Relaxed structures: Lu2ZnNi2

A uniaxial stress strained Lu2ZnNi2 along [100]. Positive strain is tensile. The atoms and the rest of the lattice relaxed, so that the only stress is the imposed one.

Lu2ZnNi2 (Immm), relaxed in HISS:
{"group": "Immm", "cell": {"a": 4.14, "b": 5.364, "c": 7.873}, "sites": [["Lu", "4i", 0, 0, 0.296], ["Ni", "4g", 0, 0.2703, 0], ["Zn", "2b", 0, 0.5, 0.5]]}

Lu2ZnNi2 (Immm), relaxed in HSE06:
{"group": "Immm", "cell": {"a": 4.15, "b": 5.362, "c": 7.916}, "sites": [["Lu", "4i", 0, 0, 0.2961], ["Ni", "4g", 0, 0.2713, 0], ["Zn", "2b", 0, 0.5, 0.5]]}

Lu2ZnNi2 (Immm), -1.5% uniaxial strain along [100], relaxed in r2SCAN:
{"group": "Immm", "cell": {"a": 4.067, "b": 5.297, "c": 7.915}, "sites": [["Lu", "4i", 0, 0, 0.2972], ["Ni", "4g", 0, 0.272, 0], ["Zn", "2b", 0, 0.5, 0.5]]}

Lu2ZnNi2 (Immm), -1.5% uniaxial strain along [100], relaxed in PBEsol:
{"group": "Immm", "cell": {"a": 4.039, "b": 5.247, "c": 7.876}, "sites": [["Lu", "4i", 0, 0, 0.2976], ["Ni", "4g", 0, 0.2711, 0], ["Zn", "2b", 0, 0.5, 0.5]]}

Lu2ZnNi2 (Immm), -1.5% uniaxial strain along [100], relaxed in HISS:
{"group": "Immm", "cell": {"a": 4.078, "b": 5.4, "c": 7.916}, "sites": [["Lu", "4i", 0, 0, 0.2965], ["Ni", "4g", 0, 0.271, 0], ["Zn", "2b", 0, 0.5, 0.5]]}

Lu2ZnNi2 (Immm), -1.5% uniaxial strain along [100], relaxed in HSE06:
{"group": "Immm", "cell": {"a": 4.088, "b": 5.397, "c": 7.957}, "sites": [["Lu", "4i", 0, 0, 0.2966], ["Ni", "4g", 0, 0.272, 0], ["Zn", "2b", 0, 0.5, 0.5]]}

Lu2ZnNi2 (Immm), -3% uniaxial strain along [100], relaxed in r2SCAN:
{"group": "Immm", "cell": {"a": 4.005, "b": 5.332, "c": 7.96}, "sites": [["Lu", "4i", 0, 0, 0.2972], ["Ni", "4g", 0, 0.2731, 0], ["Zn", "2b", 0, 0.5, 0.5]]}

Lu2ZnNi2 (Immm), -3% uniaxial strain along [100], relaxed in PBEsol:
{"group": "Immm", "cell": {"a": 3.978, "b": 5.283, "c": 7.92}, "sites": [["Lu", "4i", 0, 0, 0.2975], ["Ni", "4g", 0, 0.2725, 0], ["Zn", "2b", 0, 0.5, 0.5]]}

Lu2ZnNi2 (Immm), -3% uniaxial strain along [100], relaxed in HISS:
{"group": "Immm", "cell": {"a": 4.016, "b": 5.437, "c": 7.961}, "sites": [["Lu", "4i", 0, 0, 0.2971], ["Ni", "4g", 0, 0.2716, 0], ["Zn", "2b", 0, 0.5, 0.5]]}

Lu2ZnNi2 (Immm), -3% uniaxial strain along [100], relaxed in HSE06:
{"group": "Immm", "cell": {"a": 4.025, "b": 5.434, "c": 8.003}, "sites": [["Lu", "4i", 0, 0, 0.2972], ["Ni", "4g", 0, 0.2728, 0], ["Zn", "2b", 0, 0.5, 0.5]]}

Lu2ZnNi2 (Immm), -4.5% uniaxial strain along [100], relaxed in r2SCAN:
{"group": "Immm", "cell": {"a": 3.943, "b": 5.374, "c": 8.012}, "sites": [["Lu", "4i", 0, 0, 0.2971], ["Ni", "4g", 0, 0.2744, 0], ["Zn", "2b", 0, 0.5, 0.5]]}

Lu2ZnNi2 (Immm), -4.5% uniaxial strain along [100], relaxed in PBEsol:
{"group": "Immm", "cell": {"a": 3.916, "b": 5.328, "c": 7.965}, "sites": [["Lu", "4i", 0, 0, 0.2971], ["Ni", "4g", 0, 0.2742, 0], ["Zn", "2b", 0, 0.5, 0.5]]}

Lu2ZnNi2 (Immm), -4.5% uniaxial strain along [100], relaxed in HISS:
{"group": "Immm", "cell": {"a": 3.954, "b": 5.474, "c": 8.013}, "sites": [["Lu", "4i", 0, 0, 0.2978], ["Ni", "4g", 0, 0.2722, 0], ["Zn", "2b", 0, 0.5, 0.5]]}

Lu2ZnNi2 (Immm), -4.5% uniaxial strain along [100], relaxed in HSE06:
{"group": "Immm", "cell": {"a": 3.963, "b": 5.472, "c": 8.054}, "sites": [["Lu", "4i", 0, 0, 0.2977], ["Ni", "4g", 0, 0.2735, 0], ["Zn", "2b", 0, 0.5, 0.5]]}

Lu2ZnNi2 (Immm), -4.5% uniaxial strain along [100], other dimensions held, relaxed in r2SCAN:
{"group": "Immm", "cell": {"a": 3.943, "b": 5.264, "c": 7.874}, "sites": [["Lu", "4i", 0, 0, 0.2972], ["Ni", "4g", 0, 0.2725, 0], ["Zn", "2b", 0, 0.5, 0.5]]}

Lu2ZnNi2 (Immm), -4.5% uniaxial strain along [100], other dimensions held, relaxed in PBEsol:
{"group": "Immm", "cell": {"a": 3.916, "b": 5.214, "c": 7.836}, "sites": [["Lu", "4i", 0, 0, 0.2974], ["Ni", "4g", 0, 0.2721, 0], ["Zn", "2b", 0, 0.5, 0.5]]}

Lu2ZnNi2 (Immm), -4.5% uniaxial strain along [100], other dimensions held, relaxed in HISS:
{"group": "Immm", "cell": {"a": 3.954, "b": 5.364, "c": 7.872}, "sites": [["Lu", "4i", 0, 0, 0.2972], ["Ni", "4g", 0, 0.2713, 0], ["Zn", "2b", 0, 0.5, 0.5]]}

Lu2ZnNi2 (Immm), -4.5% uniaxial strain along [100], other dimensions held, relaxed in HSE06:
{"group": "Immm", "cell": {"a": 3.963, "b": 5.362, "c": 7.915}, "sites": [["Lu", "4i", 0, 0, 0.2972], ["Ni", "4g", 0, 0.2723, 0], ["Zn", "2b", 0, 0.5, 0.5]]}
